Relaxed structures: GaAlSe2

Biaxial strain was applied to GaAlSe2 in the (001) plane. Positive strain is tensile. Indices refer to the conventional cell of the ordered crystal (I4/mcm). The atoms and the rest of the lattice relaxed, so that the only stress is the imposed one.

GaAlSe2 (I4/mcm), unstable to distortion according to a learned potential, relaxed in PBEsol (VASP):
{"group": "I4/mcm", "cell": {"a": 7.618, "c": 6.152}, "sites": [["Al", "4b", 0, 0.5, 0.25], ["Ga", "4a", 0, 0, 0.25], ["Se", "8h", 0.1725, 0.3275, 0.5]]}

GaAlSe2 (I4/mcm), unstable to distortion according to a learned potential, relaxed in rSCAN (GPAW):
{"group": "I4/mcm", "cell": {"a": 7.821, "c": 6.184}, "sites": [["Al", "4b", 0, 0.5, 0.25], ["Ga", "4a", 0, 0, 0.25], ["Se", "8h", 0.1662, 0.3338, 0.5]]}

GaAlSe2 (I4/mcm), unstable to distortion according to a learned potential, relaxed in SCAN+rVV10 (VASP):
{"group": "I4/mcm", "cell": {"a": 7.783, "c": 6.165}, "sites": [["Al", "4b", 0, 0.5, 0.25], ["Ga", "4a", 0, 0, 0.25], ["Se", "8h", 0.1669, 0.3331, 0.5]]}

GaAlSe2 (I4/mcm), +0.5% biaxial strain in the (001) plane, relaxed in HSE06 (VASP):
{"group": "I4/mcm", "cell": {"a": 7.854, "c": 6.198}, "sites": [["Al", "4b", 0, 0.5, 0.25], ["Ga", "4a", 0, 0, 0.25], ["Se", "8h", 0.1653, 0.3347, 0.5]]}

GaAlSe2 (I4/mcm), +0.5% biaxial strain in the (001) plane, relaxed in PBEsol (VASP):
{"group": "I4/mcm", "cell": {"a": 7.657, "c": 6.14}, "sites": [["Al", "4b", 0, 0.5, 0.25], ["Ga", "4a", 0, 0, 0.25], ["Se", "8h", 0.1719, 0.3281, 0.5]]}

GaAlSe2 (I4/mcm), +0.5% biaxial strain in the (001) plane, relaxed in r2SCAN (VASP):
{"group": "I4/mcm", "cell": {"a": 7.885, "c": 6.176}, "sites": [["Al", "4b", 0, 0.5, 0.25], ["Ga", "4a", 0, 0, 0.25], ["Se", "8h", 0.165, 0.335, 0.5]]}

GaAlSe2 (I4/mcm), +0.5% biaxial strain in the (001) plane, relaxed in rSCAN (GPAW):
{"group": "I4/mcm", "cell": {"a": 7.861, "c": 6.172}, "sites": [["Al", "4b", 0, 0.5, 0.25], ["Ga", "4a", 0, 0, 0.25], ["Se", "8h", 0.1656, 0.3344, 0.5]]}

GaAlSe2 (I4/mcm), +0.5% biaxial strain in the (001) plane, relaxed in SCAN+rVV10 (VASP):
{"group": "I4/mcm", "cell": {"a": 7.822, "c": 6.153}, "sites": [["Al", "4b", 0, 0.5, 0.25], ["Ga", "4a", 0, 0, 0.25], ["Se", "8h", 0.1664, 0.3336, 0.5]]}

GaAlSe2 (I4/mcm), +1% biaxial strain in the (001) plane, relaxed in HSE06 (VASP):
{"group": "I4/mcm", "cell": {"a": 7.893, "c": 6.189}, "sites": [["Al", "4b", 0, 0.5, 0.25], ["Ga", "4a", 0, 0, 0.25], ["Se", "8h", 0.1647, 0.3353, 0.5]]}

GaAlSe2 (I4/mcm), +1% biaxial strain in the (001) plane, relaxed in PBEsol (VASP):
{"group": "I4/mcm", "cell": {"a": 7.695, "c": 6.128}, "sites": [["Al", "4b", 0, 0.5, 0.25], ["Ga", "4a", 0, 0, 0.25], ["Se", "8h", 0.1713, 0.3287, 0.5]]}

GaAlSe2 (I4/mcm), +1% biaxial strain in the (001) plane, relaxed in r2SCAN (VASP):
{"group": "I4/mcm", "cell": {"a": 7.925, "c": 6.165}, "sites": [["Al", "4b", 0, 0.5, 0.25], ["Ga", "4a", 0, 0, 0.25], ["Se", "8h", 0.1645, 0.3355, 0.5]]}

GaAlSe2 (I4/mcm), +1% biaxial strain in the (001) plane, relaxed in rSCAN (GPAW):
{"group": "I4/mcm", "cell": {"a": 7.9, "c": 6.161}, "sites": [["Al", "4b", 0, 0.5, 0.25], ["Ga", "4a", 0, 0, 0.25], ["Se", "8h", 0.165, 0.335, 0.5]]}

GaAlSe2 (I4/mcm), +1% biaxial strain in the (001) plane, relaxed in SCAN+rVV10 (VASP):
{"group": "I4/mcm", "cell": {"a": 7.861, "c": 6.142}, "sites": [["Al", "4b", 0, 0.5, 0.25], ["Ga", "4a", 0, 0, 0.25], ["Se", "8h", 0.1658, 0.3342, 0.5]]}

GaAlSe2 (I4/mcm), +1.5% biaxial strain in the (001) plane, relaxed in HSE06 (VASP):
{"group": "I4/mcm", "cell": {"a": 7.932, "c": 6.179}, "sites": [["Al", "4b", 0, 0.5, 0.25], ["Ga", "4a", 0, 0, 0.25], ["Se", "8h", 0.1641, 0.3359, 0.5]]}

GaAlSe2 (I4/mcm), +1.5% biaxial strain in the (001) plane, relaxed in PBEsol (VASP):
{"group": "I4/mcm", "cell": {"a": 7.733, "c": 6.116}, "sites": [["Al", "4b", 0, 0.5, 0.25], ["Ga", "4a", 0, 0, 0.25], ["Se", "8h", 0.1707, 0.3293, 0.5]]}

GaAlSe2 (I4/mcm), +1.5% biaxial strain in the (001) plane, relaxed in r2SCAN (VASP):
{"group": "I4/mcm", "cell": {"a": 7.964, "c": 6.152}, "sites": [["Al", "4b", 0, 0.5, 0.25], ["Ga", "4a", 0, 0, 0.25], ["Se", "8h", 0.1639, 0.3361, 0.5]]}

GaAlSe2 (I4/mcm), +1.5% biaxial strain in the (001) plane, relaxed in rSCAN (GPAW):
{"group": "I4/mcm", "cell": {"a": 7.939, "c": 6.15}, "sites": [["Al", "4b", 0, 0.5, 0.25], ["Ga", "4a", 0, 0, 0.25], ["Se", "8h", 0.1645, 0.3355, 0.5]]}

GaAlSe2 (I4/mcm), +1.5% biaxial strain in the (001) plane, relaxed in SCAN+rVV10 (VASP):
{"group": "I4/mcm", "cell": {"a": 7.9, "c": 6.13}, "sites": [["Al", "4b", 0, 0.5, 0.25], ["Ga", "4a", 0, 0, 0.25], ["Se", "8h", 0.1652, 0.3348, 0.5]]}

GaAlSe2 (I4/mcm), +1.5% biaxial strain in the (001) plane, other dimensions held, relaxed in HSE06 (VASP):
{"group": "I4/mcm", "cell": {"a": 7.932, "c": 6.208}, "sites": [["Al", "4b", 0, 0.5, 0.25], ["Ga", "4a", 0, 0, 0.25], ["Se", "8h", 0.1638, 0.3362, 0.5]]}

GaAlSe2 (I4/mcm), +1.5% biaxial strain in the (001) plane, other dimensions held, relaxed in PBEsol (VASP):
{"group": "I4/mcm", "cell": {"a": 7.733, "c": 6.152}, "sites": [["Al", "4b", 0, 0.5, 0.25], ["Ga", "4a", 0, 0, 0.25], ["Se", "8h", 0.1703, 0.3297, 0.5]]}

GaAlSe2 (I4/mcm), +1.5% biaxial strain in the (001) plane, other dimensions held, relaxed in r2SCAN (VASP):
{"group": "I4/mcm", "cell": {"a": 7.964, "c": 6.187}, "sites": [["Al", "4b", 0, 0.5, 0.25], ["Ga", "4a", 0, 0, 0.25], ["Se", "8h", 0.1636, 0.3364, 0.5]]}

GaAlSe2 (I4/mcm), +1.5% biaxial strain in the (001) plane, other dimensions held, relaxed in rSCAN (GPAW):
{"group": "I4/mcm", "cell": {"a": 7.939, "c": 6.184}, "sites": [["Al", "4b", 0, 0.5, 0.25], ["Ga", "4a", 0, 0, 0.25], ["Se", "8h", 0.1641, 0.3359, 0.5]]}

GaAlSe2 (I4/mcm), +1.5% biaxial strain in the (001) plane, other dimensions held, relaxed in SCAN+rVV10 (VASP):
{"group": "I4/mcm", "cell": {"a": 7.9, "c": 6.165}, "sites": [["Al", "4b", 0, 0.5, 0.25], ["Ga", "4a", 0, 0, 0.25], ["Se", "8h", 0.1649, 0.3351, 0.5]]}
